Crystal record: YNbGe (P4/nmm)

YNbGe was derived from YNbSi (P4/nmm) by replacing Si by Ge.

Method
We optimised the atoms and lattice with plane-wave r2SCAN in our DFT code, keeping the symmetry. For comparison we relaxed it with PBEsol (our DFT code).

Computing times, on virtual CPUs of a shared Intel Xeon server
Method | k-points | One run
r2SCAN (our DFT code) | 9×9×5 | 37 s on 1 CPU
PBEsol (our DFT code) | 9×9×5 | 28 s on 1 CPU
OFR2 (VASP) | 9×9×5 | not given
LAK (VASP) | 9×9×5 | not given
HSE06 (our DFT code) | 7×7×4 | 2.2 min on 2 CPUs
PBEsol+DMFT (w2dynamics) | 8×8×4 | not given
One run is the wall time to compute the 6-atom cell from scratch, at fixed geometry with those k-points, plus any analysis of its bands, orbitals and charges, which differs between methods. DMFT's k-points and times are for primitive cells, which can have fewer atoms, and one run covers its bands and all the iterations of its loop.

The plasma energy is the unscreened one, from the bands' slopes on the Fermi surface, which was sampled on a fine grid of its own, and not on the k-mesh. It is not the plasmon's energy, which is shifted by transitions between bands. Among metals that have been measured, Drude fits to optical data mostly come within 10% of such values for simple and noble metals. They are up to about 40% lower for transition metals and their compounds, and lower still for strongly correlated ones. The mean over directions is a root mean square. The product ρλ of resistivity and mean free path follows from the Fermi surface alone, which was sampled on a fine grid of its own, and not on the k-mesh. It assumes one mean free path λ for all electrons, and gives neither ρ nor λ by itself. The smaller it is, the less resistivity a thin film's or wire's surfaces add. As a guide to real films it is rough: among metals that have been measured, fits to resistivity against thickness match it for some, and are larger for most, at times tenfold. The mean over directions is a harmonic one.

Structure
The crystal is tetragonal (P4/nmm). Its primitive cell in fractional coordinates:
a, b, c = 4.037, 4.037, 7.812 Å; α, β, γ = 90°, 90°, 90°
Ge 0.5 0 0.7536
Ge 0 0.5 0.2464
Y 0.5 0 0.3501
Y 0 0.5 0.6499
Nb 0 0 0
Nb 0.5 0.5 0

Stability
At 0 K, PBEsol finds it unstable against strain.

Properties
Method | Formation energy (eV/atom) | Volume per atom (Å³) | Drude plasma energy (mean over directions), in eV | Resistivity times mean free path, ρλ (mean over directions), in 10⁻¹⁶ Ω m²
r2SCAN | −0.737 | 21.22 | 3.29 | 12.1
PBEsol | −0.699 | 20.56 | 3.38 | 11.9

It has no band gap in r2SCAN, and the states at the Fermi level are mainly Y d and Nb d. It has none in HSE06 either. Dynamical mean-field theory (PBEsol+DMFT in w2dynamics; U = 3 eV and J = 0.48 eV on Nb d) describes the paramagnet at 600 K. Such results depend on U and J. The paramagnet is a Fermi liquid. It has a mass enhancement of 1.0 and no large unscreened d moment.